Relaxed structures: AuAgZn2

Films of AuAgZn2 with (110) faces were cut to different thicknesses. Each has the bulk's composition, and bare surfaces. The in-plane lattice was held at the bulk's, and all atoms relaxed.

The (110) surface of AuAgZn2 (Fm-3m), 4.4 Å film, relaxed in PBEsol (VASP):
8
Lattice="4.4134 0 0 0 6.2414 0 0 0 15.2067" pbc="T T F"
Ag 2.207 3.121 6.367
Zn 0 1.478 6.515
Zn 0 4.764 6.515
Au 2.207 0 6.558
Au 0 3.121 8.649
Zn 2.207 1.643 8.691
Zn 2.207 4.598 8.691
Ag 0 0 8.84

The (110) surface of AuAgZn2 (Fm-3m), 6.6 Å film, relaxed in PBEsol (VASP):
12
Lattice="4.4134 0 0 0 6.2414 0 0 0 17.4134" pbc="T T F"
Zn 0 1.53 6.392
Ag 2.207 3.121 6.37
Zn 0 4.712 6.392
Au 2.207 0 6.602
Ag 0 0 8.707
Zn 2.207 1.63 8.707
Au 0 3.121 8.707
Zn 2.207 4.612 8.707
Au 2.207 0 10.811
Zn 0 1.53 11.022
Ag 2.207 3.121 11.043
Zn 0 4.712 11.022

The (110) surface of AuAgZn2 (Fm-3m), 8.8 Å film, relaxed in PBEsol (VASP):
16
Lattice="4.4134 0 0 0 6.2414 0 0 0 19.6201" pbc="T T F"
Zn 0 1.503 6.449
Ag 2.207 3.121 6.357
Zn 0 4.739 6.449
Au 2.207 0 6.521
Zn 2.207 1.605 8.594
Zn 2.207 4.637 8.594
Ag 0 0 8.796
Au 0 3.121 8.789
Au 2.207 0 10.831
Ag 2.207 3.121 10.824
Zn 0 1.516 11.026
Zn 0 4.725 11.026
Au 0 3.121 13.099
Zn 2.207 1.618 13.172
Zn 2.207 4.623 13.172
Ag 0 0 13.263
